Relaxed structures: PtPd3Ni4

In PtPd3Ni4, the spins of the Ni atoms were started parallel, alternating in sign from one plane of Ni to the next, or absent. Indices refer to the conventional cell of the ordered crystal (Cm). The atoms, the lattice and the sizes of the moments relaxed in each state.

PtPd3Ni4 (Cm), no spin, relaxed in PBEsol:
{"group": "Cm", "cell": {"a": 11.054, "b": 2.667, "c": 8.696, "beta": 127.82}, "sites": [["Ni", "2a", 0.0012, 0.5, 0.4917], ["Ni", "2a", 0.0048, 0, 0.0147], ["Ni", "2a", 0.1256, 0, 0.3717], ["Ni", "2a", 0.2457, 0.5, 0.2487], ["Pd", "2a", 0.1188, 0.5, 0.882], ["Pd", "2a", 0.25, 0, 0.7477], ["Pd", "2a", 0.3702, 0.5, 0.6043], ["Pt", "2a", 0.3836, 0, 0.1393]]}
